Relaxed structures: Mn3ZnF8

One point defect at a time was put into Mn3ZnF8: F vacancy (site 1 of 3); F vacancy (site 2 of 3); F vacancy (site 3 of 3). The perfect cell has 36 atoms. Its lattice was held, and the atoms relaxed.

Mn3ZnF8 (C222), spin-polarized, not the ground state, relaxed in HSE06:
{"group": "C222", "cell": {"a": 5.635, "b": 10.083, "c": 6.259}, "sites": [["F", "4g", 0, 0.206, 0], ["F", "4h", 0, 0.2119, 0.5], ["F", "8l", 0.2318, 0.0374, 0.242], ["Mn", "2d", 0, 0, 0.5], ["Mn", "4k", 0.25, 0.25, 0.2467], ["Zn", "2a", 0, 0, 0]]}

Mn3ZnF8 (C222), spin-polarized, not the ground state, relaxed in PBEsol:
{"group": "C222", "cell": {"a": 5.601, "b": 9.97, "c": 6.204}, "sites": [["F", "4g", 0, 0.2072, 0], ["F", "4h", 0, 0.213, 0.5], ["F", "8l", 0.2351, 0.0364, 0.2426], ["Mn", "2d", 0, 0, 0.5], ["Mn", "4k", 0.25, 0.25, 0.2472], ["Zn", "2a", 0, 0, 0]]}

Mn3ZnF8 (C222), spin-polarized, not the ground state, relaxed in r2SCAN:
{"group": "C222", "cell": {"a": 5.589, "b": 9.958, "c": 6.228}, "sites": [["F", "4g", 0, 0.207, 0], ["F", "4h", 0, 0.2135, 0.5], ["F", "8l", 0.2351, 0.0351, 0.2417], ["Mn", "2d", 0, 0, 0.5], ["Mn", "4k", 0.25, 0.25, 0.2469], ["Zn", "2a", 0, 0, 0]]}

Mn3ZnF8 (C222), spin-polarized, not the ground state, relaxed in r2SCAN+rVV10:
{"group": "C222", "cell": {"a": 5.536, "b": 9.878, "c": 6.219}, "sites": [["F", "4g", 0, 0.2077, 0], ["F", "4h", 0, 0.2146, 0.5], ["F", "8l", 0.2377, 0.0335, 0.2418], ["Mn", "2d", 0, 0, 0.5], ["Mn", "4k", 0.25, 0.25, 0.247], ["Zn", "2a", 0, 0, 0]]}

A neutral F vacancy (site 1 of 3) in Mn3ZnF8 (C222), 36-atom cell, spin-polarized, not the ground state, relaxed in HSE06:
35
Lattice="-5.6354 0 6.259 2.8177 -5.0413 6.259 2.8177 5.0413 6.259" pbc="T T T"
Mn 0 0.041 3.13
Mn 1.4 -2.542 4.695
F -1.313 0.419 4.746
F 1.273 -0.4 4.762
F -0.07 -2.133 6.224
Zn -5.595 -0.015 6.264
Zn -0.041 -0.015 6.254
F 0.001 2.084 6.285
Mn -1.375 -2.597 7.805
F -1.336 -0.465 7.753
F -4.323 0.419 7.772
F 1.26 0.356 7.767
Mn 1.418 2.499 7.823
F 1.544 4.641 7.756
F -2.812 -2.923 9.347
F 2.818 -2.876 9.389
F 0.011 -2.159 9.398
Mn -0.038 -0.033 9.384
F -0.005 2.119 9.43
F -2.828 2.883 9.379
F 2.818 2.921 9.389
F -1.403 0.366 10.935
Mn 1.418 -2.457 11.012
F 1.3 -0.329 10.967
F 4.375 0.356 11.01
Mn -1.443 2.444 10.972
F -1.481 4.577 11.024
F -2.819 -2.957 12.493
F 0 -1.952 12.518
Zn 0 0.225 12.518
F -2.747 2.908 12.553
Mn -1.418 -2.457 14.024
F -1.3 -0.329 14.069
F 1.403 0.366 14.101
Mn 0.038 -0.033 15.652

A neutral F vacancy (site 1 of 3) in Mn3ZnF8 (C222), 36-atom cell, spin-polarized, not the ground state, relaxed in PBEsol:
35
Lattice="-5.6008 0 6.2043 2.8004 -4.9848 6.2043 2.8004 4.9848 6.2043" pbc="T T T"
Mn 0 0.069 3.102
Mn 1.396 -2.525 4.634
F 1.274 -0.399 4.72
F -1.323 0.425 4.694
F -0.099 -2.139 6.144
Zn -5.547 -0.018 6.213
Zn -0.054 -0.018 6.195
F 0.008 2.075 6.237
Mn -1.397 -2.599 7.684
F -1.375 -0.483 7.663
F 1.241 0.333 7.715
F -4.278 0.425 7.715
F 1.526 4.586 7.688
Mn 1.404 2.46 7.774
F -2.794 -2.899 9.222
F 2.8 -2.804 9.306
F -0.005 -2.155 9.294
Mn -0.091 -0.061 9.301
F -2.796 2.83 9.319
F 2.8 2.885 9.306
F -0.006 2.086 9.391
F -1.454 0.338 10.832
Mn 1.391 -2.402 10.927
F 1.254 -0.281 10.891
F 4.36 0.333 10.898
Mn -1.403 2.386 10.929
F -1.426 4.502 10.95
F -2.808 -2.91 12.376
F 0 -1.959 12.409
Zn 0 0.399 12.409
F -2.702 2.845 12.468
Mn -1.391 -2.402 13.89
F -1.254 -0.281 13.926
F 1.454 0.338 13.985
Mn 0.091 -0.061 15.516

A neutral F vacancy (site 1 of 3) in Mn3ZnF8 (C222), 36-atom cell, spin-polarized, not the ground state, relaxed in r2SCAN:
35
Lattice="-5.5887 0 6.2284 2.7944 -4.9788 6.2284 2.7944 4.9788 6.2284" pbc="T T T"
Mn 0 0.053 3.114
Mn 1.399 -2.516 4.659
F 1.28 -0.376 4.739
F -1.324 0.407 4.716
F -0.076 -2.12 6.175
Zn -5.541 -0.016 6.241
Zn -0.047 -0.016 6.216
F -0.005 2.069 6.256
Mn -1.396 -2.583 7.718
F -1.368 -0.458 7.689
F 1.247 0.323 7.73
F -4.265 0.407 7.741
F 1.515 4.603 7.718
Mn 1.396 2.463 7.797
F -2.786 -2.884 9.284
F 2.794 -2.805 9.343
F -0.008 -2.159 9.331
Mn -0.079 -0.052 9.327
F 2.794 2.877 9.343
F -0.008 2.095 9.401
F -2.787 2.819 9.354
F 1.279 -0.286 10.907
F -1.428 0.33 10.885
Mn 1.397 -2.409 10.952
F 4.341 0.323 10.956
Mn -1.399 2.396 10.967
F -1.426 4.521 10.996
F -2.789 -2.91 12.429
F 0 -1.905 12.457
Zn 0 0.28 12.457
F -2.718 2.858 12.51
Mn -1.397 -2.409 13.961
F -1.279 -0.286 14.006
F 1.428 0.33 14.029
Mn 0.079 -0.052 15.587

A neutral F vacancy (site 1 of 3) in Mn3ZnF8 (C222), 36-atom cell, spin-polarized, not the ground state, relaxed in r2SCAN+rVV10:
35
Lattice="-5.5364 0 6.219 2.7682 -4.939 6.219 2.7682 4.939 6.219" pbc="T T T"
Mn 0 0.058 3.11
Mn 1.388 -2.498 4.648
F 1.284 -0.358 4.731
F -1.33 0.397 4.704
F -0.084 -2.109 6.155
Zn -5.487 -0.016 6.236
Zn -0.049 -0.016 6.202
F -0.004 2.058 6.243
Mn -1.395 -2.568 7.69
F -1.379 -0.445 7.668
F 1.245 0.302 7.717
F -4.207 0.397 7.734
F 1.484 4.581 7.707
Mn 1.38 2.441 7.79
F -2.76 -2.856 9.267
F 2.768 -2.764 9.329
F -0.017 -2.159 9.305
Mn -0.093 -0.059 9.306
F 2.768 2.849 9.329
F -0.008 2.083 9.39
F -2.751 2.78 9.352
Mn 1.381 -2.382 10.931
F 1.274 -0.267 10.883
F -1.431 0.309 10.872
F 4.292 0.302 10.94
Mn -1.373 2.371 10.967
F -1.389 4.494 10.989
F -2.764 -2.881 12.414
F 0 -1.879 12.438
Zn 0 0.288 12.438
F -2.684 2.83 12.502
Mn -1.381 -2.382 13.945
F -1.274 -0.267 13.993
F 1.431 0.309 14.004
Mn 0.093 -0.059 15.57

A neutral F vacancy (site 2 of 3) in Mn3ZnF8 (C222), 36-atom cell, spin-polarized, not the ground state, relaxed in HSE06:
35
Lattice="-5.6354 0 6.259 2.8177 -5.0413 6.259 2.8177 5.0413 6.259" pbc="T T T"
Mn 0.015 -0.008 3.129
Mn 1.438 -2.542 4.682
F 1.322 -0.415 4.732
F -1.299 0.349 4.742
F 0 -2.098 6.259
Zn 0 -0.05 6.259
Zn -5.617 0.012 6.261
F 0 2.039 6.259
Mn -1.438 -2.542 7.836
F -1.322 -0.415 7.786
F 1.299 0.349 7.776
F -4.325 0.408 7.778
Mn 1.434 2.495 7.784
F 1.53 4.643 7.773
F 2.789 -2.907 9.394
F -0.062 -2.158 9.413
Mn -0.015 -0.008 9.389
F 0.029 2.134 9.383
F -2.818 2.937 9.389
F 2.88 2.883 9.364
Mn -1.398 2.555 10.945
Mn 1.384 -2.547 10.993
F 1.287 -0.398 11.004
F -1.31 0.408 10.999
F 4.338 0.386 10.987
F -1.513 4.701 10.99
F -2.82 -2.951 12.504
F -0.014 -2.067 12.534
Zn -0.018 0.012 12.516
F 0.003 2.09 12.533
F -2.804 2.975 12.502
F -1.305 -0.341 14.046
F 1.298 0.386 14.049
Mn -1.42 -2.486 14.091
Mn 0 0.108 15.648

A neutral F vacancy (site 2 of 3) in Mn3ZnF8 (C222), 36-atom cell, spin-polarized, not the ground state, relaxed in PBEsol:
35
Lattice="-5.6008 0 6.2043 2.8004 -4.9848 6.2043 2.8004 4.9848 6.2043" pbc="T T T"
Mn 0.013 -0.011 3.1
Mn 1.462 -2.513 4.607
F 1.34 -0.409 4.673
F -1.309 0.322 4.694
F 0 -2.099 6.204
Zn 0 -0.082 6.204
F 0 2.001 6.204
F -1.34 -0.409 7.736
F 1.309 0.322 7.715
F -4.283 0.409 7.717
Mn 1.44 2.452 7.706
F 1.509 4.589 7.703
Mn -1.462 -2.513 7.802
F 2.746 -2.862 9.308
Mn -0.013 -0.011 9.309
F 0.054 2.123 9.305
F 2.909 2.83 9.251
F -2.8 2.901 9.306
F -0.108 -2.155 9.362
Mn -1.384 2.543 10.831
Mn 1.361 -2.533 10.907
F 1.292 -0.396 10.909
F -1.318 0.409 10.896
F 4.305 0.374 10.87
F -1.482 4.675 10.884
Zn -2.775 -4.966 12.409
F -2.789 -2.901 12.369
F -0.016 -2.049 12.438
Zn -0.025 0.019 12.408
F -0.012 2.084 12.448
F -2.784 2.935 12.38
F -1.318 -0.31 13.933
F 1.295 0.374 13.947
Mn -1.417 -2.442 13.987
Mn 0 0.16 15.511

A neutral F vacancy (site 2 of 3) in Mn3ZnF8 (C222), 36-atom cell, spin-polarized, not the ground state, relaxed in r2SCAN:
35
Lattice="-5.5887 0 6.2284 2.7944 -4.9788 6.2284 2.7944 4.9788 6.2284" pbc="T T T"
Mn 0.009 -0.01 3.113
Mn 1.448 -2.512 4.637
F 1.33 -0.396 4.705
F -1.309 0.311 4.72
F 0 -2.097 6.228
Zn 0 -0.074 6.228
F 0 2.002 6.228
F 1.309 0.311 7.737
F -4.275 0.394 7.741
Mn 1.433 2.452 7.737
F 1.501 4.598 7.73
Mn -1.448 -2.512 7.82
F -1.33 -0.396 7.752
Mn -0.009 -0.01 9.344
F 0.042 2.124 9.334
F 2.87 2.827 9.308
F -2.794 2.902 9.343
F 2.752 -2.855 9.351
F -0.076 -2.152 9.378
Mn 1.361 -2.527 10.948
F -1.314 0.394 10.945
F 4.287 0.358 10.933
Mn -1.376 2.539 10.88
F -1.482 4.681 10.934
F 1.293 -0.381 10.955
F -2.796 -2.898 12.438
F -2.773 2.932 12.435
Zn -2.775 -4.962 12.459
F -0.022 -2.047 12.479
Zn -0.019 0.017 12.454
F 0.002 2.081 12.476
Mn -1.418 -2.44 14.033
F -1.312 -0.298 13.98
F 1.302 0.358 13.98
Mn 0 0.143 15.571

A neutral F vacancy (site 2 of 3) in Mn3ZnF8 (C222), 36-atom cell, spin-polarized, not the ground state, relaxed in r2SCAN+rVV10:
35
Lattice="-5.5364 0 6.219 2.7682 -4.939 6.219 2.7682 4.939 6.219" pbc="T T T"
Mn 0.006 -0.011 3.107
Mn 1.442 -2.49 4.625
F 1.331 -0.38 4.697
F -1.313 0.287 4.713
F 0 -2.095 6.219
Zn 0 -0.082 6.219
F 0 1.983 6.219
F -1.331 -0.38 7.741
F 1.313 0.287 7.725
F -4.222 0.382 7.731
Mn 1.427 2.425 7.721
F 1.473 4.57 7.717
Mn -1.442 -2.49 7.813
F 2.719 -2.824 9.34
Mn -0.006 -0.011 9.331
F 0.049 2.115 9.317
F 2.85 2.793 9.289
F -2.768 2.881 9.329
F -0.081 -2.146 9.368
Mn 1.341 -2.514 10.937
F 1.296 -0.369 10.94
F 4.233 0.342 10.917
F -1.314 0.382 10.926
Mn -1.354 2.527 10.859
F -1.453 4.665 10.916
Zn -2.749 -4.919 12.441
F -2.772 -2.864 12.422
Zn -0.019 0.02 12.435
F -2.742 2.904 12.412
F -0.026 -2.035 12.465
F 0.003 2.075 12.454
Mn -1.414 -2.412 14.017
F -1.316 -0.274 13.96
F 1.304 0.342 13.959
Mn 0 0.151 15.548

A neutral F vacancy (site 3 of 3) in Mn3ZnF8 (C222), 36-atom cell, spin-polarized, not the ground state, relaxed in HSE06:
35
Lattice="-5.6354 0 6.259 2.8177 -5.0413 6.259 2.8177 5.0413 6.259" pbc="T T T"
Mn -0.048 -0.006 3.031
F 1.265 -0.342 4.643
Mn 1.44 -2.493 4.698
F -1.328 0.378 4.704
F 0.002 -2.061 6.224
Zn -0.019 -0.006 6.214
F -0.016 2.063 6.227
Zn -5.457 0.071 6.421
F 1.271 0.365 7.745
Mn -1.393 -2.549 7.782
F -1.337 -0.395 7.754
Mn 1.388 2.516 7.776
F 1.411 4.637 7.812
F 2.839 2.922 9.341
F 2.834 -2.957 9.36
F -2.803 -2.906 9.379
F 0.012 -2.147 9.366
Mn -0.023 -0.006 9.376
F -0.019 2.114 9.385
F -2.856 2.878 9.389
Mn 1.376 -2.541 10.976
F 1.282 -0.409 11.002
F -1.314 0.356 11.014
Mn -1.433 2.503 10.989
F -1.466 4.637 11.023
F 4.458 0.425 11.129
F -2.781 -2.765 12.519
Zn -0.01 -0.016 12.538
F 0.011 2.056 12.509
F -2.802 2.974 12.548
F -0.004 -2.104 12.561
Mn -1.451 -2.504 14.066
F -1.3 -0.362 14.077
F 1.295 0.359 14.052
Mn 0.013 -0.009 15.706

A neutral F vacancy (site 3 of 3) in Mn3ZnF8 (C222), 36-atom cell, spin-polarized, not the ground state, relaxed in PBEsol:
35
Lattice="-5.6008 0 6.2043 2.8004 -4.9848 6.2043 2.8004 4.9848 6.2043" pbc="T T T"
Mn -0.042 0.022 2.933
F 1.269 -0.291 4.546
Mn 1.462 -2.43 4.636
F -1.315 0.363 4.607
F 0.006 -2.048 6.135
Zn -0.011 -0.007 6.134
F -0.015 2.05 6.157
Zn -5.319 0.117 6.449
Mn -1.375 -2.547 7.696
F -1.344 -0.402 7.664
F 1.265 0.365 7.677
Mn 1.364 2.502 7.715
F 1.329 4.588 7.801
F 2.846 2.914 9.235
F -2.788 -2.883 9.281
F 2.817 -2.899 9.284
F 0.007 -2.142 9.268
Mn -0.046 -0.01 9.285
F -0.032 2.091 9.317
F -2.857 2.8 9.317
Mn 1.354 -2.524 10.872
F 1.262 -0.419 10.908
F -1.337 0.328 10.922
Mn -1.445 2.466 10.907
F -1.424 4.588 10.946
F 4.494 0.454 11.109
F -2.749 -2.558 12.382
Zn -0.037 -0.049 12.443
F 0.002 2.019 12.403
F 0 -2.141 12.463
F -2.767 2.976 12.478
Mn -1.459 -2.544 13.921
F 1.279 0.318 13.945
F -1.31 -0.409 13.985
Mn -0.001 -0.037 15.604

A neutral F vacancy (site 3 of 3) in Mn3ZnF8 (C222), 36-atom cell, spin-polarized, not the ground state, relaxed in r2SCAN:
35
Lattice="-5.5887 0 6.2284 2.7944 -4.9788 6.2284 2.7944 4.9788 6.2284" pbc="T T T"
Mn -0.021 0.014 2.987
F 1.277 -0.304 4.604
Mn 1.433 -2.456 4.663
F -1.316 0.346 4.657
F 0.005 -2.049 6.18
Zn -0.014 -0.007 6.174
F -0.016 2.05 6.19
Zn -5.363 0.104 6.427
Mn -1.372 -2.538 7.737
F -1.341 -0.381 7.702
F 1.27 0.353 7.704
Mn 1.363 2.505 7.741
F 1.38 4.623 7.782
F -2.785 -2.869 9.321
F 2.806 -2.884 9.325
F 0.007 -2.139 9.314
Mn -0.034 -0.005 9.325
F -0.025 2.108 9.345
F -2.837 2.805 9.349
F 2.82 2.891 9.285
Mn 1.359 -2.516 10.915
Mn -1.428 2.472 10.947
F 1.271 -0.391 10.953
F -1.329 0.325 10.963
F -1.434 4.605 10.982
F 4.43 0.409 11.111
F -2.751 -2.677 12.44
F -0.002 -2.114 12.505
Zn -0.028 -0.037 12.483
F 0.005 2.025 12.452
F -2.771 2.961 12.505
Mn -1.434 -2.521 13.994
F -1.313 -0.375 14.016
F 1.286 0.31 13.988
Mn -0.001 -0.027 15.643

A neutral F vacancy (site 3 of 3) in Mn3ZnF8 (C222), 36-atom cell, spin-polarized, not the ground state, relaxed in r2SCAN+rVV10:
35
Lattice="-5.5364 0 6.219 2.7682 -4.939 6.219 2.7682 4.939 6.219" pbc="T T T"
Mn -0.01 0.021 2.982
F 1.283 -0.289 4.596
F -1.311 0.327 4.646
Mn 1.416 -2.441 4.651
F 0.005 -2.042 6.17
Zn -0.011 -0.008 6.165
F -0.01 2.041 6.178
Zn -5.298 0.113 6.422
Mn -1.356 -2.526 7.724
F -1.344 -0.368 7.687
F 1.271 0.342 7.694
Mn 1.343 2.495 7.731
F 1.36 4.613 7.77
F -2.761 -2.844 9.301
F 2.777 -2.841 9.317
F 0.005 -2.131 9.3
Mn -0.037 -0.003 9.31
F -0.026 2.105 9.333
F -2.811 2.765 9.336
F 2.792 2.863 9.27
Mn 1.345 -2.496 10.897
F 1.27 -0.373 10.936
F -1.334 0.307 10.945
Mn -1.417 2.452 10.932
F -1.405 4.584 10.963
F 4.376 0.39 11.1
F -2.72 -2.646 12.411
F 0.004 2.009 12.434
F 0.004 -2.11 12.491
Zn -0.034 -0.043 12.465
F -2.741 2.944 12.492
Mn -1.42 -2.514 13.973
F -1.32 -0.37 13.996
F 1.284 0.284 13.968
Mn -0.008 -0.033 15.621
